Computed properties of Os2Ni9As (P4/mmm)

This crystal was modelled from Fe2Ni9As (P4/mmm) by replacing Fe by Os.

Method
VASP relaxed the cell in PBEsol, with PBE PAW potentials (Ni, As, Os), a 450 eV cutoff, Gaussian smearing of 0.1 eV. That geometry also served for MGGAC (VASP). A copy was also relaxed with the machine-learned potential PET-OMat-S and r2SCAN (VASP).

Computing times, on virtual CPUs of a shared Intel Xeon server
Method | k-points | One run
PBEsol (VASP) | 9×9×3 | not given
MGGAC (VASP) | 9×9×3 | not given
r2SCAN (VASP) | 9×9×3 | not given
PET-OMat-S | n/a | under 1 s on 1 CPU
PBEsol+DMFT (w2dynamics) | 10×10×4 | 13 min on 16 CPUs
One run is the wall time to compute the 12-atom cell from scratch, at fixed geometry with those k-points, plus any analysis of its bands, orbitals and charges, which differs between methods. DMFT's k-points and times are for primitive cells, which can have fewer atoms, and one run covers its bands and all the iterations of its loop.

The properties listed below are for a state with no moment on Ni. MGGAC is a meta-GGA whose exchange comes from a model hole and depends on the kinetic energy density alone. The density of states is a broadened average over interpolated bands, and can be 20% or more from the value at the Fermi level itself.

Structure
The crystal is tetragonal (P4/mmm). Its primitive cell in extended XYZ format, in Å:
12
Lattice="3.5459 0 0 0 3.5459 0 0 0 10.7329" pbc="T T T"
Os 0 0 3.568
Os 0 0 7.165
Ni 1.773 1.773 0
Ni 0 1.773 5.366
Ni 1.773 0 5.366
Ni 1.773 1.773 3.577
Ni 1.773 1.773 7.156
Ni 0 1.773 1.795
Ni 0 1.773 8.938
Ni 1.773 0 1.795
Ni 1.773 0 8.938
As 0 0 0

Properties
Formation energy (eV/atom): PBEsol gives 0.071, PET-OMat-S gives 0.097, r2SCAN gives 0.126
Volume per atom (Å³): PBEsol gives 11.25, PET-OMat-S gives 11.70, r2SCAN gives 11.36
Bulk modulus (GPa): PET-OMat-S gives 209
Density of states within 0.4 eV of E_F (states/eV per atom): PBEsol gives 1.50, MGGAC gives 1.37, r2SCAN gives 1.44

It has no band gap in PBEsol, and the states at the Fermi level are mainly Ni d and Os d. Dynamical mean-field theory (PBEsol+DMFT in w2dynamics; U = 8.5 eV and J = 0.93 eV on Ni d; a static U of 2 eV on As p) describes the paramagnet at 600 K. Such results depend on U and J, and some true Mott insulators stay metals. The paramagnet is a Fermi liquid. It has a mass enhancement of 1.4 and no large unscreened d moment.

Stability
At 0 K, PET-OMat-S finds no imaginary vibration in a supercell of 48 atoms. In PBEsol it is unstable against its elements.